Relaxed structures: ScInO3

In ScInO3, every Sc atom was replaced by Al, Ga or Lu. Each began in the structure of ScInO3, and the atoms and the lattice relaxed within its symmetry.

ScInO3 (R-3), relaxed in WC (Quantum ESPRESSO):
{"group": "R-3", "cell": {"a": 5.411, "c": 14.343}, "sites": [["In", "6c", 0, 0, 0.1415], ["O", "18f", 0.0087, 0.3027, 0.2521], ["Sc", "6c", 0, 0, 0.3546]]}

AlInO3 (R-3), relaxed in WC (Quantum ESPRESSO):
{"group": "R-3", "cell": {"a": 5.109, "c": 14.006}, "sites": [["Al", "6c", 0, 0, 0.3459], ["In", "6c", 0, 0, 0.1357], ["O", "18f", 0.0182, 0.384, 0.924]]}

LuInO3 (R-3), relaxed in r2SCAN (VASP):
{"group": "R-3", "cell": {"a": 5.589, "c": 14.736}, "sites": [["In", "6c", 0, 0, 0.1443], ["Lu", "6c", 0, 0, 0.3584], ["O", "18f", 0.006, 0.2992, 0.7504]]}

GaInO3 (R-3), held on the lattice of ScInO3, relaxed in r2SCAN (VASP):
{"group": "R-3", "cell": {"a": 5.432, "c": 14.442}, "sites": [["Ga", "6c", 0, 0, 0.3504], ["In", "6c", 0, 0, 0.1385], ["O", "18f", 0.0214, 0.3096, 0.2553]]}

GaInO3 (R-3), held on the lattice of ScInO3, relaxed in PBEsol (VASP):
{"group": "R-3", "cell": {"a": 5.418, "c": 14.37}, "sites": [["Ga", "6c", 0, 0, 0.351], ["In", "6c", 0, 0, 0.1384], ["O", "18f", 0.0216, 0.7125, 0.2552]]}
